Cd4S3O (P-43m)

This crystal was built from ZnO (F-43m) by replacing Zn by Cd, then replacing 75% of the O by S in an ordered pattern.

Method
Structure relaxed by PBEsol in the program GPAW. Also run on that structure: r2SCAN (VASP). Relaxed separately: the machine-learned potential SevenNet-l3i5.

Computing times, on virtual CPUs of a shared server
Method | k-points | One run
PBEsol (GPAW) | 5×5×5 | 1.9 min on 2 CPUs
r2SCAN (VASP) | 5×5×5 | not given
SevenNet-l3i5 | n/a | under 1 s on 1 CPU
One run is the wall time to compute the 8-atom cell from scratch, at fixed geometry with those k-points, plus any analysis of its bands, orbitals and charges, which differs between methods.

The formation energy's elemental references include the S8 molecule.

Structure
The crystal is cubic (P-43m). Its primitive cell in JSON:
{"lattice_angstrom": [[0.0, 5.6194, 0.0], [0.0, 0.0, -5.6194], [-5.6194, 0.0, 0.0]], "species": ["S", "S", "S", "O", "Cd", "Cd", "Cd", "Cd"], "fractional": [[0.25, 0.25, 0.25], [0.25, 0.75, 0.75], [0.75, 0.75, 0.25], [0.75, 0.25, 0.75], [0.9791, 0.0209, 0.9791], [0.9791, 0.4791, 0.5209], [0.5209, 0.0209, 0.5209], [0.5209, 0.4791, 0.9791]]}

Properties
Property | Method and value
Band gap (eV) | PBEsol gives 0.29, r2SCAN gives 0.83
Formation energy (eV/atom) | PBEsol gives −0.691, SevenNet-l3i5 gives −0.703
Volume per atom (Å³) | PBEsol gives 22.18, SevenNet-l3i5 gives 23.62
Bulk modulus (GPa) | SevenNet-l3i5 gives 60
Shear modulus (GPa) | SevenNet-l3i5 gives 15

The PBEsol gap is so narrow that the bands may be crossed or inverted.

Stability
At 0 K, local-orbital PBE+D3(BJ) in the program SIESTA finds no imaginary vibration at the zone centre. Its PBEsol energy of mixing from CdO and CdS in the F-43m structure is +40 meV/atom.